Hexagonal VRhAl from first principles

The starting structure is that of ZrPtAl (P-62c), with Zr replaced by V, and Pt replaced by Rh.

VASP relaxed the atoms and the lattice in PBE, with PBE PAW potentials (Al, V_pv, Rh_pv), a 520 eV cutoff, Gaussian smearing of 0.1 eV and 4×4×5 k-points along the computed cell's own vectors. The spins are collinear and spin–orbit coupling is left out, so no moment has an orbital part. An atom's moment is the part within a sphere round it, so the atoms' moments needn't add up to the cell's.

Computing times, on virtual CPUs of a shared Intel Xeon server
Method | k-points | Work | Runs | Total CPU time
PBE (VASP) | 4×4×5 | 1 cell of 18 atoms, relaxed | 4 | 2.1 h
A total includes any relaxation, mostly from another method's geometry, and further runs for band edges, spin states, other properties or references, whose cells and meshes can differ.

The atoms moved far, or the cell changed much in shape, as it relaxed. So its bonds may not be those of the starting structure. The PBE formation energy is against the pure elements, each relaxed by the same method, and has no fitted corrections. In a test on known compounds, such values lay typically 0.05 eV per atom from measured enthalpies, and over 0.18 in one case of ten. It doesn't show whether the crystal is stable against other compounds.

Property | Method and value
Net spin moment of the 18-atom cell | PBE gives 0.00 μB
Formation energy | PBE gives −0.518 eV/atom
Volume | PBE gives 14.11 Å³ per atom

In PBE the state given has no atom with a moment of 0.1 μB or more, and no gap or one of under 0.1 eV. Its spins started with sizes of 2.5 μB on V. The crystal was first relaxed from a start with parallel spins, and two other patterns of signs were then tried at that geometry. Both ended with much the same moments as the first. An order that wasn't tried may lie lower. The relaxation kept the symmetry of the atoms and their starting spins. Any distortions of under 0.02 Å were then averaged out. The crystal started in the space group P-62c and ended in P-62m.

The crystal is hexagonal (P-62m). Its 18-atom cell in fractional coordinates:
a, b, c = 7.259, 7.259, 5.567 Å; α, β, γ = 90°, 90°, 120°
Al 0 0.2959 0
Al 0.7041 0.7041 0.5
Al 0 0.2959 0.5
Al 0.2959 0 0
Al 0.2959 0 0.5
Al 0.7041 0.7041 0
V 0 0.6333 0.25
V 0 0.6333 0.75
V 0.6333 0 0.75
V 0.6333 0 0.25
V 0.3667 0.3667 0.75
V 0.3667 0.3667 0.25
Rh 0.3333 0.6667 0
Rh 0.6667 0.3333 0
Rh 0.6667 0.3333 0.5
Rh 0 0 0.75
Rh 0 0 0.25
Rh 0.3333 0.6667 0.5

Spin moments in μB, in the same order of atoms:
PBE: 0.00 0.00 0.00 0.00 0.00 0.00 0.00 0.00 0.00 0.00 0.00 0.00 0.00 0.00 0.00 0.00 0.00 0.00